Relaxed structures: ScIn2GaN4

Films of ScIn2GaN4 with (010) faces were cut to different thicknesses. Each has the bulk's composition, and bare surfaces. Indices refer to the conventional cell of the ordered crystal (Cm). The in-plane lattice was held at the bulk's, and all atoms relaxed.

ScIn2GaN4 (Cm), relaxed in r2SCAN:
{"group": "Cm", "cell": {"a": 10.553, "b": 3.205, "c": 5.542, "beta": 99.83}, "sites": [["Ga", "2a", 0.0033, 0.5, 0.5025], ["In", "2a", 0.2498, 0, 0.7468], ["In", "2a", 0.4986, 0.5, 0.0011], ["N", "2a", 0.1198, 0, 0.3781], ["N", "2a", 0.1214, 0.5, 0.8598], ["N", "2a", 0.3722, 0, 0.1409], ["N", "2a", 0.3827, 0.5, 0.6133], ["Sc", "2a", 0.2523, 0.5, 0.2573]]}

ScIn2GaN4 (Cm), relaxed in PBEsol:
{"group": "Cm", "cell": {"a": 10.522, "b": 3.2, "c": 5.527, "beta": 99.77}, "sites": [["Ga", "2a", 0.0036, 0.5, 0.5022], ["In", "2a", 0.2501, 0, 0.7469], ["In", "2a", 0.4981, 0.5, 0.0012], ["N", "2a", 0.1202, 0, 0.3774], ["N", "2a", 0.1215, 0.5, 0.86], ["N", "2a", 0.3718, 0, 0.1426], ["N", "2a", 0.3829, 0.5, 0.6128], ["Sc", "2a", 0.2518, 0.5, 0.257]]}

The (010) surface of ScIn2GaN4 (Cm), 6.4 Å film, relaxed in r2SCAN:
32
Lattice="5.5427 -0.0016 0 -1.7964 10.3982 0 0 0 17.7999" pbc="T T F"
N 2.95 3.99 6.315
In -0.83 5.275 6.379
Sc 0.636 2.35 6.488
N 1.002 6.56 6.548
In 2.885 7.912 6.52
N 4.44 1.145 6.595
N -0.736 9.164 6.724
Ga 0.962 10.391 6.989
Ga 1.93 5.142 7.406
N 0.251 3.915 7.801
N 1.733 1.384 7.903
In 3.576 2.641 7.915
N 3.691 6.478 7.997
Sc 0.081 7.787 8.073
N 1.886 9.059 8.108
In 3.719 10.378 8.183
In 4.617 5.179 9.617
Sc 0.979 2.587 9.727
N 2.784 3.859 9.692
N 4.589 1.279 9.803
N 0.835 6.583 9.897
In 2.677 7.84 9.885
N -0.648 9.114 9.999
Ga 1.032 10.341 10.394
Ga 1.86 5.192 10.811
N 0.162 3.965 11.076
N 3.541 6.345 11.205
N 1.9 1.361 11.252
In 3.783 2.712 11.28
Sc -0.262 7.549 11.311
In 0.068 0.076 11.421
N 2.052 9.19 11.485

The (010) surface of ScIn2GaN4 (Cm), 6.4 Å film, relaxed in PBEsol:
32
Lattice="5.5273 0.0009 0 -1.7868 10.3684 0 0 0 17.7999" pbc="T T F"
N 2.955 3.999 6.335
In -0.812 5.27 6.407
Sc 0.624 2.349 6.488
In 2.867 7.88 6.529
N 4.433 1.141 6.565
N 1.003 6.539 6.599
N -0.731 9.117 6.717
Ga 0.959 10.358 6.96
Ga 1.948 5.13 7.479
N 0.258 3.892 7.819
N 1.727 1.383 7.888
In 3.576 2.628 7.912
N 3.678 6.476 8.04
Sc 0.07 7.771 8.108
N 1.868 9.046 8.122
In 3.715 10.344 8.163
In 4.608 5.16 9.637
Sc 0.963 2.586 9.692
N 2.762 3.861 9.678
N 4.572 1.292 9.759
N 0.834 6.567 9.912
In 2.683 7.812 9.888
N -0.636 9.076 9.981
Ga 1.054 10.314 10.321
Ga 1.853 5.174 10.84
N 0.163 3.933 11.083
N 1.896 1.355 11.201
N 3.539 6.325 11.235
In 3.76 2.696 11.271
Sc -0.269 7.534 11.312
In 0.081 0.086 11.393
N 2.062 9.183 11.465

The (010) surface of ScIn2GaN4 (Cm), 8.0 Å film, relaxed in r2SCAN:
40
Lattice="5.5427 -0.0016 0 -1.7964 10.3982 0 0 0 19.3999" pbc="T T F"
N 4.185 1.071 6.424
In 2.815 7.815 6.416
In -0.835 5.214 6.524
Sc 1.259 2.727 6.616
N -0.759 9.152 6.585
N 2.833 4.025 6.656
N 1.017 6.396 6.669
Ga 0.872 10.325 6.751
In 5.416 0.011 7.962
In 3.795 2.539 7.992
N 0.142 3.789 8.008
Sc 0.034 7.823 8.041
N 1.834 9.031 8.017
N 1.72 1.32 8.107
Ga 2.004 5.291 8.06
N 3.71 6.53 8.071
Ga 2.553 0.14 9.7
N 4.327 1.14 9.7
Sc 1.093 2.74 9.7
N 2.774 4.024 9.7
In -0.84 5.189 9.7
N 1.028 6.367 9.7
In 2.759 7.85 9.7
N -0.728 9.161 9.7
N 1.72 1.32 11.293
Ga 2.004 5.291 11.34
N 3.71 6.53 11.329
In 5.416 0.011 11.438
In 3.795 2.539 11.408
N 0.142 3.789 11.392
Sc 0.034 7.823 11.359
N 1.834 9.031 11.383
Ga 0.872 10.325 12.649
N 2.833 4.025 12.744
N 1.017 6.396 12.731
Sc 1.259 2.727 12.784
N -0.759 9.152 12.815
In -0.835 5.214 12.876
N 4.185 1.071 12.976
In 2.815 7.815 12.984

The (010) surface of ScIn2GaN4 (Cm), 8.0 Å film, relaxed in PBEsol:
40
Lattice="5.5273 0.0009 0 -1.7868 10.3684 0 0 0 19.3999" pbc="T T F"
N 4.177 1.067 6.415
In 2.805 7.796 6.416
In -0.829 5.203 6.528
Sc 1.264 2.724 6.629
N 2.833 4.016 6.649
N -0.751 9.12 6.587
N 1.014 6.379 6.675
Ga 0.867 10.296 6.747
In 5.402 0.011 7.962
In 3.793 2.531 7.989
N 0.152 3.777 8.014
N 1.827 9.007 8.026
N 1.713 1.325 8.11
Ga 1.998 5.276 8.066
N 3.7 6.521 8.077
Sc 0.028 7.797 8.052
Ga 2.556 0.131 9.7
N 4.321 1.14 9.7
Sc 1.098 2.73 9.7
N 2.76 4.024 9.7
In -0.834 5.166 9.7
N 1.015 6.358 9.7
In 2.751 7.831 9.7
N -0.71 9.13 9.7
N 1.713 1.325 11.29
Ga 1.998 5.276 11.334
N 3.7 6.521 11.323
Sc 0.028 7.797 11.348
In 5.402 0.011 11.438
In 3.793 2.531 11.411
N 0.152 3.777 11.386
N 1.827 9.007 11.373
N 1.014 6.379 12.724
Ga 0.867 10.296 12.653
Sc 1.264 2.724 12.771
N 2.833 4.016 12.751
N -0.751 9.12 12.813
In -0.829 5.203 12.872
N 4.177 1.067 12.985
In 2.805 7.796 12.984
